Fe4IrNiGe2 (P-4m2)

This crystal was derived from Fe4IrCoGe2 (P-4m2) by replacing Co by Ni.

Method
The geometry is from PBEsol (our DFT code, 420 eV cutoff) under symmetry constraints. Single-point runs followed with the hybrid HSE06 (our DFT code) and OFR2 (VASP). Values from the machine-learned potential MACE-MPA-0 follow a separate relaxation.

Computing times, on virtual CPUs of a shared AMD EPYC server
Method | k-points | One run
PBEsol (our DFT code) | 9×9×6 | 1.8 min on 1 CPU
OFR2 (VASP) | 9×9×6 | not given
r2SCAN (our DFT code) | 9×9×6 | 91 s on 1 CPU
HSE06 (our DFT code) | 7×7×5 | 99 s on 8 CPUs
HISS (our DFT code) | 7×7×5 | 78 s on 8 CPUs
MACE-MPA-0 | n/a | under 1 s on 1 CPU
PBEsol+DMFT (w2dynamics) | 12×12×8 | not given
One run is the wall time to compute the 8-atom cell from scratch, at fixed geometry with those k-points, plus any analysis of its bands, orbitals and charges, which differs between methods. DMFT's k-points and times are for primitive cells, which can have fewer atoms, and one run covers its bands and all the iterations of its loop.

HSE06 tends to make a metal's bands too wide and its moments too large, so a GGA is often nearer to measurement. OFR2 is an orbital-free form of r2SCAN, made for metals, which takes the density's Laplacian in place of the kinetic energy density. The density of states is a broadened average over interpolated bands, and can be 20% or more from the value at the Fermi level itself. Bulk Fe4IrNiGe2 was computed with parallel spins. At its relaxed geometry under PBEsol, one antiparallel start ends about 70 meV per magnetic atom higher, and no other order was tried.

Structure
The crystal is tetragonal, P-4m2 (No. 115), with a = 3.908 Å, c = 6.251 Å. Its sites are Fe 1a (0, 0, 0), 1c (1/2, 1/2, 1/2), 2g (0, 1/2, 0.243); Ni 1b (1/2, 1/2, 0); Ge 2g (1/2, 0, 0.236); Ir 1d (0, 0, 1/2).

Properties
Property | Method and value
Formation energy (eV/atom) | PBEsol gives −0.136, MACE-MPA-0 gives −0.093
Spin moment per atom (μB) | PBEsol gives 1.16, HSE06 gives 1.49, OFR2 gives 1.23
Volume per atom (Å³) | PBEsol gives 11.93, MACE-MPA-0 gives 12.61
Bulk modulus (GPa) | MACE-MPA-0 gives 187
Density of states at E_F (states/eV per atom) | PBEsol gives 0.67, HSE06 gives 0.28, OFR2 gives 0.47

It has no band gap in PBEsol, and the states at the Fermi level are mainly Fe d. It has none in HSE06 or HISS either. Dynamical mean-field theory (PBEsol+DMFT in w2dynamics; U = 6.6 eV and J = 0.82 eV on Fe d; U = 8.5 eV and J = 0.93 eV on Ni d) describes the paramagnet at 600 K. Such results depend on U and J. The paramagnet is a bad metal, in which d electrons of Fe scatter too strongly to form quasiparticles, so it has no mass enhancement. It has unscreened d moments of up to 2.4 μB.

Stability
At 0 K, MACE-MPA-0 finds no imaginary vibration in a supercell of 64 atoms.